Relaxed structures: Cr2SbTe6

Films of Cr2SbTe6 with (11-20) faces were cut to different thicknesses. Each has the bulk's composition, and bare surfaces. Indices refer to the conventional cell of the ordered crystal (P-31m). The in-plane lattice was held at the bulk's, and all atoms relaxed.

Cr2SbTe6 (P-31m), spin-polarized, not the ground state, relaxed in r2SCAN:
{"group": "P-31m", "cell": {"a": 7.108, "c": 5.901}, "sites": [["Cr", "2c", "1/3", "2/3", 0], ["Sb", "1a", 0, 0, 0], ["Te", "6k", 0, 0.361, 0.2559]]}

The (11-20) surface of Cr2SbTe6 (P-31m), 3.5 Å film, spin-polarized, not the ground state, relaxed in PBEsol:
9
Lattice="5.6496 0 0 0 12.1268 0 0 0 15.5627" pbc="T T F"
Te 1.746 3.875 6.865
Te 1.746 8.252 6.865
Te 1.498 0 7.224
Cr 0 2.138 7.781
Sb 0 6.063 7.781
Cr 0 9.989 7.781
Te 4.151 0 8.339
Te 3.904 3.875 8.698
Te 3.904 8.252 8.698

The (11-20) surface of Cr2SbTe6 (P-31m), 3.5 Å film, spin-polarized, not the ground state, relaxed in r2SCAN:
9
Lattice="5.8998 0 0 0 12.3119 0 0 0 15.5627" pbc="T T F"
Te 1.84 3.957 6.914
Te 1.84 8.355 6.914
Te 1.601 0 7.247
Cr 0 2.15 7.781
Sb 0 6.156 7.781
Cr 0 10.162 7.781
Te 4.298 0 8.316
Te 4.06 3.957 8.648
Te 4.06 8.355 8.648

The (11-20) surface of Cr2SbTe6 (P-31m), 7.0 Å film, spin-polarized, not the ground state, relaxed in PBEsol:
18
Lattice="5.6496 0 0 0 12.1268 0 0 0 19.0635" pbc="T T F"
Te 1.233 3.61 6.509
Te 1.233 8.517 6.509
Te 1.279 0 6.991
Sb 0.192 6.063 7.573
Cr 0.169 2.019 8.215
Cr 0.169 10.108 8.215
Te 4 3.795 8.832
Te 4 8.331 8.832
Te 4.183 0 8.956
Te 1.466 6.063 10.108
Te 1.65 2.268 10.232
Te 1.65 9.859 10.232
Cr 5.481 4.045 10.849
Cr 5.481 8.082 10.849
Sb 5.458 0 11.49
Te 4.371 6.063 12.072
Te 4.417 2.454 12.554
Te 4.417 9.673 12.554

The (11-20) surface of Cr2SbTe6 (P-31m), 7.0 Å film, spin-polarized, not the ground state, relaxed in r2SCAN (doubtful):
18
Lattice="5.8998 0 0 0 12.3119 0 0 0 19.0635" pbc="T T F"
Te 1.022 3.82 6.305
Te 1.022 8.492 6.305
Te 1.396 0 6.873
Sb 5.787 6.156 7.334
Cr 0.175 2.008 8.098
Cr 0.175 10.304 8.098
Te 4.059 3.73 8.884
Te 4.059 8.582 8.884
Te 4.665 0 9.246
Te 1.235 6.156 9.817
Te 1.841 2.426 10.18
Te 1.841 9.886 10.18
Cr 5.725 4.148 10.966
Cr 5.725 8.164 10.966
Sb 0.113 0 11.729
Te 4.504 6.156 12.19
Te 4.878 2.336 12.758
Te 4.878 9.976 12.758

The (11-20) surface of Cr2SbTe6 (P-31m), 10.5 Å film, spin-polarized, not the ground state, relaxed in PBEsol:
27
Lattice="5.6496 0 0 0 12.1268 0 0 0 22.5642" pbc="T T F"
Te 1.291 3.726 6.559
Te 1.291 8.401 6.559
Te 1.415 0 7.032
Sb 0.169 6.063 7.733
Cr 0.091 2.052 8.03
Cr 0.091 10.075 8.03
Te 4.1 0 8.623
Te 4.142 3.837 9.082
Te 4.142 8.29 9.082
Te 1.564 2.243 10.1
Te 1.564 9.884 10.1
Te 1.476 6.063 10.28
Sb 0 0 11.282
Cr 0 4.047 11.282
Cr 0 8.08 11.282
Te 4.174 6.063 12.284
Te 4.085 2.243 12.464
Te 4.085 9.884 12.464
Te 1.508 3.837 13.482
Te 1.508 8.29 13.482
Te 1.549 0 13.941
Cr 5.558 2.052 14.535
Cr 5.558 10.075 14.535
Sb 5.481 6.063 14.832
Te 4.234 0 15.532
Te 4.359 3.726 16.005
Te 4.359 8.401 16.005

The (11-20) surface of Cr2SbTe6 (P-31m), 10.5 Å film, spin-polarized, not the ground state, relaxed in r2SCAN:
27
Lattice="5.8998 0 0 0 12.3119 0 0 0 22.5642" pbc="T T F"
Te 1.308 3.885 6.428
Te 1.308 8.426 6.428
Te 1.684 0 6.963
Sb 0.167 6.156 7.725
Cr 0.164 2.077 7.912
Cr 0.164 10.235 7.912
Te 4.361 0 8.554
Te 4.381 3.876 9.013
Te 4.381 8.436 9.013
Te 1.588 2.253 10.1
Te 1.588 10.059 10.1
Te 1.502 6.156 10.241
Sb 0 0 11.282
Cr 0 4.104 11.282
Cr 0 8.208 11.282
Te 4.398 6.156 12.323
Te 4.312 2.253 12.464
Te 4.312 10.059 12.464
Te 1.519 3.876 13.551
Te 1.519 8.436 13.551
Te 1.539 0 14.01
Cr 5.736 2.077 14.652
Cr 5.736 10.235 14.652
Sb 5.732 6.156 14.839
Te 4.216 0 15.602
Te 4.592 3.885 16.136
Te 4.592 8.426 16.136

The (11-20) surface of Cr2SbTe6 (P-31m), 14.0 Å film, spin-polarized, not the ground state, relaxed in PBEsol:
36
Lattice="5.6496 0 0 0 12.1268 0 0 0 26.065" pbc="T T F"
Te 1.456 3.753 6.618
Te 1.456 8.374 6.618
Te 1.461 0 7.093
Sb 0.237 6.063 7.744
Cr 0.165 2.127 8.04
Cr 0.165 10 8.04
Te 4.181 0 8.234
Te 4.179 3.841 9.066
Te 4.179 8.286 9.066
Te 1.607 2.241 10.143
Te 1.607 9.886 10.143
Te 1.498 6.063 10.3
Sb 5.633 0 11.293
Cr 0.013 4.039 11.282
Cr 0.013 8.087 11.282
Te 4.184 6.063 12.284
Te 4.168 2.231 12.564
Te 4.168 9.896 12.564
Te 1.482 3.832 13.501
Te 1.482 8.295 13.501
Te 1.465 0 13.781
Cr 5.637 2.024 14.783
Sb 0.017 6.063 14.772
Cr 5.637 10.103 14.783
Te 4.151 0 15.765
Te 4.043 3.822 15.922
Te 4.043 8.305 15.922
Te 1.471 2.222 16.999
Te 1.471 9.905 16.999
Te 1.468 6.063 17.831
Cr 5.484 3.936 18.025
Cr 5.484 8.191 18.025
Sb 5.413 0 18.321
Te 4.188 6.063 18.972
Te 4.194 2.311 19.447
Te 4.194 9.816 19.447
